Orthorhombic Sr2MnVO5 from first principles

The starting structure is that of Ca2MnAlO5 (Ima2), with Al replaced by V, and Ca replaced by Sr.

Method
VASP relaxed the atoms and the lattice in PBE+U, with PBE PAW potentials (O, V_pv, Mn_pv, Sr_sv), a 520 eV cutoff, Gaussian smearing of 0.05 eV, U = 3.25 eV on V d, U = 3.9 eV on Mn d and 4×4×4 k-points along the computed cell's own vectors. r2SCAN was run once at that geometry, with no U, from the same starting spins. The spins are collinear and spin–orbit coupling is left out, so no moment has an orbital part. An atom's moment is the part within a sphere round it, so the atoms' moments needn't add up to the cell's. In a test, such moments on V to Ni lay typically 0.2 to 0.4 μB from measured ordered moments. In a test, a search of spin orders like the one below ended with antiparallel spins for three in four known antiferromagnets, and with parallel ones for seven in eight ferromagnets.

Computing times, on virtual CPUs of a shared Intel Xeon server
Method | k-points | Work | Runs | Total CPU time
PBE+U (VASP) | 4×4×4 | 1 cell of 18 atoms, relaxed | 7 | 4.7 h
r2SCAN (VASP) | 4×4×4 | 1 cell of 18 atoms, fixed geometry | 1 | 59 min
A total includes any relaxation, mostly from another method's geometry, and further runs for band edges, spin states, other properties or references, whose cells and meshes can differ.

A machine-learned potential finds that the relaxed structure, once disturbed, distorts and gains about 10 meV per atom or more. In a metal, r2SCAN tends to overstate moments. The PBE+U formation energy is against the pure elements, each relaxed by the same method but with no U on V or Mn. It includes the fitted corrections of Wang et al. (2021) that the Materials Project uses: −0.687 eV for each O, −1.700 eV for each V and −1.668 eV for each Mn. In a test on known compounds, such values lay typically 0.05 eV per atom from measured enthalpies, and over 0.18 in one case of ten. It doesn't show whether the crystal is stable against other compounds.

Results
Property | Method and value
Net spin moment of the 18-atom cell | PBE+U gives 12.00 μB, r2SCAN gives 12.00 μB
Formation energy | PBE+U gives −2.716 eV/atom
Volume | PBE+U gives 14.74 Å³ per atom

In PBE+U the state given has parallel spins, and no gap or one of under 0.1 eV. Its spins started with sizes of 3 μB on V and 5 μB on Mn. The crystal was first relaxed from a start with parallel spins, and two other patterns of signs were then tried at that geometry. The first state is the one given. The nearest other had antiparallel spins that don't cancel, with a net moment of 6.36 μB for this cell, and lay 7 meV per atom of Mn or V above it. So small a difference leaves the true order open. The relaxation kept the symmetry of the atoms and their starting spins. Any distortions of under 0.02 Å were then averaged out.

Structure
The crystal is orthorhombic (Ima2). Its 18-atom cell in POSCAR format:
Sr2MnVO5
1.0
0 0 5.6258
0 5.8254 0
-8.0968 2.9127 2.8129
O V Mn Sr
10 2 2 4
Direct
0.1264 0.3887 0.5
0.6264 0.6113 0.5
0.3249 0.9087 0.3002
0.6251 0.0913 0.6998
0.8249 0.2911 0.3002
0.1251 0.7089 0.6998
0.2555 0.2596 0.9848
0.2403 0.7404 0.0152
0.7403 0.7444 0.0152
0.7555 0.2556 0.9848
0.7903 0.3193 0.5
0.2903 0.6807 0.5
0.4965 0 0
0.9965 0.5 0
0.8956 0.9145 0.21
0.6056 0.6246 0.79
0.1056 0.0855 0.79
0.3956 0.3754 0.21

Spin moments in μB, in the same order of atoms:
PBE+U: −0.03 −0.03 −0.02 −0.02 −0.02 −0.02 −0.01 −0.01 −0.01 −0.01 1.48 1.48 4.33 4.33 0.00 0.00 0.00 0.00
r2SCAN: −0.02 −0.02 0.00 0.00 0.00 0.00 0.04 0.04 0.04 0.04 1.45 1.45 4.17 4.17 0.00 0.00 0.00 0.00